Relaxed structures: C9H3Cl2NO2S

In C9H3Cl2NO2S, every Cl atom was replaced by F, Br or I. Each began in the structure of C9H3Cl2NO2S, and the atoms and the lattice relaxed within its symmetry.

C9H3Cl2NO2S (C2/c), relaxed in r2SCAN+D3(BJ):
{"group": "C2/c", "cell": {"a": 18.208, "b": 5.813, "c": 18.77, "beta": 110.47}, "sites": [["C", "8f", 0.0298, 0.1893, 0.6139], ["C", "8f", 0.0717, 0.1684, 0.5667], ["C", "8f", 0.1029, 0.1811, 0.1295], ["C", "8f", 0.1134, 0.0416, 0.0757], ["C", "8f", 0.1158, 0.2728, 0.4705], ["C", "8f", 0.1499, 0.3785, 0.3693], ["C", "8f", 0.1575, 0.0655, 0.4795], ["C", "8f", 0.1947, 0.1811, 0.3745], ["C", "8f", 0.198, 0.0219, 0.431], ["Cl", "8f", 0.138, 0.4213, 0.7978], ["Cl", "8f", 0.2449, 0.1315, 0.3138], ["H", "8f", 0.0089, 0.3272, 0.8837], ["H", "8f", 0.1279, 0.3479, 0.1477], ["H", "8f", 0.2319, 0.1344, 0.9368], ["N", "8f", 0.113, 0.4222, 0.4171], ["O", "8f", 0.0748, 0.3341, 0.5156], ["O", "8f", 0.1603, 0.0933, 0.0342], ["S", "8f", 0.0426, 0.0513, 0.17]]}

C9H3Cl2NO2S (C2/c), relaxed in r2SCAN+D4:
{"group": "C2/c", "cell": {"a": 18.232, "b": 5.82, "c": 18.811, "beta": 110.34}, "sites": [["C", "8f", 0.03, 0.1899, 0.6136], ["C", "8f", 0.0719, 0.1688, 0.5666], ["C", "8f", 0.1029, 0.1799, 0.1292], ["C", "8f", 0.1134, 0.0408, 0.0755], ["C", "8f", 0.1159, 0.2726, 0.4704], ["C", "8f", 0.1499, 0.3776, 0.3695], ["C", "8f", 0.1574, 0.0657, 0.4794], ["C", "8f", 0.1946, 0.1805, 0.3746], ["C", "8f", 0.1979, 0.0218, 0.431], ["Cl", "8f", 0.1383, 0.4227, 0.7981], ["Cl", "8f", 0.2447, 0.1305, 0.3139], ["H", "8f", 0.0087, 0.3278, 0.8839], ["H", "8f", 0.1278, 0.3466, 0.1474], ["H", "8f", 0.2316, 0.1344, 0.9368], ["N", "8f", 0.1131, 0.4215, 0.4171], ["O", "8f", 0.0749, 0.3342, 0.5154], ["O", "8f", 0.1603, 0.0928, 0.034], ["S", "8f", 0.0427, 0.0501, 0.1696]]}

C9H3Cl2NO2S (C2/c), relaxed in HSE06+D3(BJ):
{"group": "C2/c", "cell": {"a": 18.06, "b": 5.828, "c": 18.967, "beta": 108.92}, "sites": [["C", "8f", 0.0296, 0.1891, 0.6142], ["C", "8f", 0.0716, 0.169, 0.5668], ["C", "8f", 0.1046, 0.175, 0.1298], ["C", "8f", 0.1144, 0.0385, 0.0757], ["C", "8f", 0.1147, 0.2704, 0.47], ["C", "8f", 0.1483, 0.3738, 0.3689], ["C", "8f", 0.1574, 0.0658, 0.4788], ["C", "8f", 0.1937, 0.1787, 0.3735], ["C", "8f", 0.1977, 0.0222, 0.4299], ["Cl", "8f", 0.1362, 0.4286, 0.7986], ["Cl", "8f", 0.2434, 0.1286, 0.3122], ["H", "8f", 0.0097, 0.3259, 0.8832], ["H", "8f", 0.1305, 0.34, 0.1479], ["H", "8f", 0.2322, 0.1324, 0.9354], ["N", "8f", 0.1112, 0.4169, 0.4168], ["O", "8f", 0.074, 0.3309, 0.5155], ["O", "8f", 0.1611, 0.089, 0.0335], ["S", "8f", 0.0435, 0.0473, 0.1705]]}

C9H3F2NO2S (C2/c), relaxed in rVV10:
{"group": "C2/c", "cell": {"a": 17.962, "b": 5.582, "c": 17.5, "beta": 109.76}, "sites": [["C", "8f", 0.0353, 0.2009, 0.6141], ["C", "8f", 0.0754, 0.1748, 0.5606], ["C", "8f", 0.1128, 0.1829, 0.1328], ["C", "8f", 0.1189, 0.0431, 0.0711], ["C", "8f", 0.1195, 0.2806, 0.4542], ["C", "8f", 0.161, 0.397, 0.3504], ["C", "8f", 0.162, 0.0644, 0.4641], ["C", "8f", 0.2059, 0.1902, 0.356], ["C", "8f", 0.206, 0.0192, 0.4138], ["F", "8f", 0.1588, 0.4348, 0.7934], ["F", "8f", 0.2491, 0.1561, 0.3064], ["H", "8f", 0.0045, 0.3431, 0.882], ["H", "8f", 0.1399, 0.3551, 0.1539], ["H", "8f", 0.2405, 0.1445, 0.9204], ["N", "8f", 0.1194, 0.4411, 0.3981], ["O", "8f", 0.0749, 0.3431, 0.5016], ["O", "8f", 0.163, 0.1048, 0.0223], ["S", "8f", 0.0524, 0.0444, 0.1784]]}

C9H3F2NO2S (C2/c), relaxed in r2SCAN+D4:
{"group": "C2/c", "cell": {"a": 17.62, "b": 5.691, "c": 17.76, "beta": 110.08}, "sites": [["C", "8f", 0.0385, 0.2138, 0.61], ["C", "8f", 0.0783, 0.1843, 0.5572], ["C", "8f", 0.1128, 0.1665, 0.1273], ["C", "8f", 0.1201, 0.032, 0.0668], ["C", "8f", 0.1221, 0.2807, 0.4528], ["C", "8f", 0.1625, 0.3866, 0.3497], ["C", "8f", 0.1628, 0.0662, 0.4618], ["C", "8f", 0.2054, 0.0163, 0.4113], ["C", "8f", 0.2057, 0.181, 0.3544], ["F", "8f", 0.1607, 0.4531, 0.7941], ["F", "8f", 0.2469, 0.1428, 0.3048], ["H", "8f", 0, 0.3565, 0.8857], ["H", "8f", 0.1386, 0.3366, 0.1475], ["H", "8f", 0.2382, 0.147, 0.9172], ["N", "8f", 0.1224, 0.435, 0.3976], ["O", "8f", 0.079, 0.347, 0.5002], ["O", "8f", 0.1633, 0.0967, 0.0188], ["S", "8f", 0.0538, 0.0252, 0.1722]]}

C9H3F2NO2S (C2/c), relaxed in HSE06+D3(BJ):
{"group": "C2/c", "cell": {"a": 17.833, "b": 5.671, "c": 17.929, "beta": 108.23}, "sites": [["C", "8f", 0.0358, 0.2095, 0.6101], ["C", "8f", 0.0763, 0.1816, 0.5581], ["C", "8f", 0.1123, 0.1638, 0.1291], ["C", "8f", 0.1197, 0.0317, 0.0688], ["C", "8f", 0.1198, 0.2753, 0.454], ["C", "8f", 0.1589, 0.3781, 0.35], ["C", "8f", 0.1621, 0.0646, 0.4642], ["C", "8f", 0.2035, 0.1756, 0.3556], ["C", "8f", 0.2047, 0.0151, 0.4137], ["F", "8f", 0.1557, 0.4654, 0.7942], ["F", "8f", 0.2444, 0.1368, 0.3064], ["H", "8f", 0.0037, 0.3502, 0.8865], ["H", "8f", 0.139, 0.3316, 0.15], ["H", "8f", 0.2388, 0.1453, 0.9204], ["N", "8f", 0.1189, 0.4255, 0.3979], ["O", "8f", 0.0766, 0.3403, 0.5008], ["O", "8f", 0.164, 0.0934, 0.022], ["S", "8f", 0.0518, 0.0257, 0.1728]]}

C9H3Br2NO2S (C2/c), relaxed in rVV10:
{"group": "C2/c", "cell": {"a": 18.227, "b": 5.875, "c": 19.156, "beta": 110.09}, "sites": [["Br", "8f", 0.1262, 0.4027, 0.7935], ["Br", "8f", 0.2473, 0.1347, 0.3114], ["C", "8f", 0.0268, 0.1824, 0.6157], ["C", "8f", 0.0693, 0.1638, 0.5693], ["C", "8f", 0.0995, 0.1873, 0.1288], ["C", "8f", 0.1108, 0.0453, 0.077], ["C", "8f", 0.1137, 0.2727, 0.4743], ["C", "8f", 0.1458, 0.3797, 0.3734], ["C", "8f", 0.1559, 0.0672, 0.4823], ["C", "8f", 0.192, 0.1865, 0.3782], ["C", "8f", 0.1966, 0.0269, 0.434], ["H", "8f", 0.0122, 0.3196, 0.8818], ["H", "8f", 0.1241, 0.3547, 0.1456], ["H", "8f", 0.2312, 0.1276, 0.9393], ["N", "8f", 0.1096, 0.4219, 0.4213], ["O", "8f", 0.0728, 0.3327, 0.5198], ["O", "8f", 0.1589, 0.094, 0.0359], ["S", "8f", 0.0388, 0.0606, 0.17]]}

C9H3Br2NO2S (C2/c), relaxed in r2SCAN+D4:
{"group": "C2/c", "cell": {"a": 18.48, "b": 5.931, "c": 19.11, "beta": 110.16}, "sites": [["Br", "8f", 0.1291, 0.4089, 0.7965], ["Br", "8f", 0.2466, 0.136, 0.315], ["C", "8f", 0.0272, 0.1823, 0.6138], ["C", "8f", 0.069, 0.164, 0.5678], ["C", "8f", 0.0996, 0.1792, 0.1284], ["C", "8f", 0.1104, 0.0407, 0.0762], ["C", "8f", 0.1128, 0.2706, 0.4739], ["C", "8f", 0.146, 0.3767, 0.3745], ["C", "8f", 0.1548, 0.0693, 0.4826], ["C", "8f", 0.1915, 0.1869, 0.3798], ["C", "8f", 0.1954, 0.0302, 0.4353], ["H", "8f", 0.0109, 0.3175, 0.8835], ["H", "8f", 0.1243, 0.343, 0.1458], ["H", "8f", 0.2295, 0.1217, 0.9411], ["N", "8f", 0.1094, 0.4171, 0.4213], ["O", "8f", 0.0719, 0.3282, 0.5181], ["O", "8f", 0.1575, 0.0883, 0.0358], ["S", "8f", 0.0397, 0.0546, 0.1683]]}

C9H3Br2NO2S (C2/c), relaxed in HSE06+D3(BJ):
{"group": "C2/c", "cell": {"a": 18.361, "b": 5.897, "c": 19.195, "beta": 109.14}, "sites": [["Br", "8f", 0.1274, 0.4121, 0.7964], ["Br", "8f", 0.2454, 0.1341, 0.3132], ["C", "8f", 0.0275, 0.1814, 0.6144], ["C", "8f", 0.0693, 0.1643, 0.568], ["C", "8f", 0.1017, 0.1773, 0.1292], ["C", "8f", 0.1119, 0.04, 0.0765], ["C", "8f", 0.1121, 0.2694, 0.4734], ["C", "8f", 0.1445, 0.3745, 0.3735], ["C", "8f", 0.155, 0.0688, 0.4821], ["C", "8f", 0.1907, 0.1852, 0.3785], ["C", "8f", 0.1954, 0.0296, 0.4342], ["H", "8f", 0.0113, 0.3163, 0.8831], ["H", "8f", 0.1272, 0.3407, 0.1466], ["H", "8f", 0.2302, 0.1217, 0.94], ["N", "8f", 0.108, 0.4146, 0.4207], ["O", "8f", 0.0716, 0.3264, 0.518], ["O", "8f", 0.1586, 0.0863, 0.0356], ["S", "8f", 0.0411, 0.0541, 0.1693]]}

C9H3I2NO2S (C2/c), relaxed in rVV10:
{"group": "C2/c", "cell": {"a": 19.066, "b": 6.07, "c": 19.558, "beta": 110.68}, "sites": [["C", "8f", 0.0218, 0.1837, 0.6108], ["C", "8f", 0.0636, 0.1646, 0.5669], ["C", "8f", 0.0936, 0.1715, 0.1278], ["C", "8f", 0.1047, 0.0363, 0.0767], ["C", "8f", 0.1088, 0.2694, 0.4761], ["C", "8f", 0.1429, 0.3728, 0.3792], ["C", "8f", 0.1508, 0.0726, 0.4864], ["C", "8f", 0.189, 0.1881, 0.3866], ["C", "8f", 0.1923, 0.0351, 0.4416], ["H", "8f", 0.0162, 0.3165, 0.8885], ["H", "8f", 0.1177, 0.3322, 0.1457], ["H", "8f", 0.2262, 0.1136, 0.949], ["I", "8f", 0.1198, 0.396, 0.7911], ["I", "8f", 0.2483, 0.3675, 0.6818], ["N", "8f", 0.1058, 0.4124, 0.424], ["O", "8f", 0.0667, 0.3257, 0.5177], ["O", "8f", 0.1521, 0.0837, 0.0384], ["S", "8f", 0.0336, 0.049, 0.1656]]}

C9H3I2NO2S (C2/c), relaxed in r2SCAN+D4:
{"group": "C2/c", "cell": {"a": 19.166, "b": 6.217, "c": 19.509, "beta": 110.77}, "sites": [["C", "8f", 0.0224, 0.1856, 0.6094], ["C", "8f", 0.0634, 0.1667, 0.5653], ["C", "8f", 0.0937, 0.158, 0.1269], ["C", "8f", 0.1042, 0.0278, 0.0754], ["C", "8f", 0.1078, 0.2672, 0.4751], ["C", "8f", 0.1426, 0.3683, 0.3795], ["C", "8f", 0.1493, 0.0765, 0.4857], ["C", "8f", 0.1879, 0.1884, 0.3869], ["C", "8f", 0.1906, 0.0402, 0.4415], ["H", "8f", 0.0146, 0.3151, 0.8893], ["H", "8f", 0.1179, 0.3133, 0.1451], ["H", "8f", 0.2239, 0.1044, 0.9491], ["I", "8f", 0.1229, 0.4045, 0.7941], ["I", "8f", 0.2497, 0.3677, 0.6798], ["N", "8f", 0.1053, 0.4059, 0.4236], ["O", "8f", 0.066, 0.3211, 0.516], ["O", "8f", 0.1505, 0.0741, 0.0373], ["S", "8f", 0.0347, 0.0384, 0.1641]]}

C9H3I2NO2S (C2/c), relaxed in HSE06+D3(BJ):
{"group": "C2/c", "cell": {"a": 18.976, "b": 6.126, "c": 19.51, "beta": 110.07}, "sites": [["C", "8f", 0.023, 0.1872, 0.6104], ["C", "8f", 0.0644, 0.1687, 0.5663], ["C", "8f", 0.0952, 0.1587, 0.1281], ["C", "8f", 0.1059, 0.0283, 0.0765], ["C", "8f", 0.1082, 0.2679, 0.4752], ["C", "8f", 0.142, 0.3672, 0.3783], ["C", "8f", 0.1502, 0.0749, 0.4858], ["C", "8f", 0.1878, 0.1855, 0.3855], ["C", "8f", 0.1911, 0.037, 0.4407], ["H", "8f", 0.0147, 0.3182, 0.8885], ["H", "8f", 0.1197, 0.3159, 0.1463], ["H", "8f", 0.225, 0.1091, 0.9482], ["I", "8f", 0.1218, 0.4059, 0.7933], ["I", "8f", 0.2496, 0.1291, 0.318], ["N", "8f", 0.1051, 0.4063, 0.4232], ["O", "8f", 0.0672, 0.3231, 0.517], ["O", "8f", 0.1521, 0.0745, 0.0379], ["S", "8f", 0.0354, 0.0384, 0.1653]]}
